Relaxed structures: UIrSn

One point defect at a time was put into UIrSn: U-on-Ir antisite (next to 6 Sn and 3 U); U vacancy; Ir-on-U antisite. The perfect cell has 27 atoms. In each cell the atoms and the lattice relaxed.

A neutral U-on-Ir antisite (next to 6 Sn and 3 U) in UIrSn (P-62m), 27-atom cell, spin-polarized, relaxed in PBEsol:
{"group": "R3m", "cell": {"a": 12.807, "c": 11.859}, "sites": [["Ir", "3a", 0, 0, 0.4852], ["Ir", "3a", 0, 0, 0.8225], ["Ir", "18c", 0.0063, 0.326, 0.6645], ["Sn", "9b", 0.1678, 0.0839, 0.6527], ["Sn", "9b", 0.1681, 0.0841, 0.9933], ["Sn", "9b", 0.2052, 0.1026, 0.3568], ["U", "3a", 0, 0, 0.1966], ["U", "9b", 0.0534, 0.5267, 0.1607], ["U", "9b", 0.0604, 0.5302, 0.4899], ["U", "9b", 0.0915, 0.5458, 0.8495]]}

A neutral U vacancy in UIrSn (P-62m), 27-atom cell, spin-polarized, relaxed in PBEsol:
26
Lattice="7.3055 -0.0798 3.9738 -3.7219 6.2868 3.9738 -3.581 -6.2025 3.9689" pbc="T T T"
Ir -0.129 -0.223 2.03
Ir 3.667 -2.078 3.937
Sn 1.829 0.056 3.895
Sn -0.866 1.612 3.895
Ir -3.633 2.137 3.937
Ir 3.805 2.012 4.082
Ir -0.16 4.301 4.082
Sn -1.018 -1.763 4.157
Ir -0.017 -0.029 5.928
U 1.484 2.57 5.926
U 1.579 -2.651 5.96
U 4.292 -0.076 5.95
U -3.085 0.041 5.96
U -2.212 3.679 5.95
Sn -0.992 -1.718 7.801
Ir 3.581 -1.992 7.877
Sn 1.806 0.021 7.913
Sn -0.885 1.574 7.913
Ir -3.516 2.106 7.877
Sn 2.664 4.613 7.886
Sn 2.928 -4.649 8.067
Sn -5.49 0.211 8.067
U 1.566 -2.543 9.943
Ir 0.004 0.008 9.93
U -2.985 0.085 9.943
U 1.494 2.588 9.916

A neutral Ir-on-U antisite in UIrSn (P-62m), 27-atom cell, spin-polarized, relaxed in PBEsol:
27
Lattice="7.2805 -0.116 4.0423 -3.7316 6.2784 4.0256 -3.5524 -6.1992 4.0652" pbc="T T T"
Ir -0.078 -0.185 2.046
Sn -0.892 1.614 3.9
Ir 3.675 -2.134 4.053
Sn 1.791 -0.07 4.085
Ir -0.237 4.32 4.099
Sn -1.071 -1.702 4.206
Ir 3.616 2.068 4.673
Ir -0.139 0.01 6.036
U -3.14 0.115 5.973
U 1.29 2.64 6.049
U -2.226 3.677 5.961
U 1.387 -2.723 6.123
U 4.284 -0.226 6.086
Ir -0.947 -4.455 6.253
Ir 3.65 2.035 7.806
Ir -3.628 2.214 7.766
Sn -1.057 -1.711 7.944
Ir 3.488 -2.024 8.003
Sn 1.73 0.045 7.991
Sn 2.663 4.592 8.001
Sn -1.017 1.572 8.071
Sn 2.792 -4.677 8.23
Sn -5.484 0.248 8.179
U 1.643 -2.43 10.146
Ir 0.002 0.041 10.107
U 1.439 2.585 10.056
U -2.952 0.032 10.161
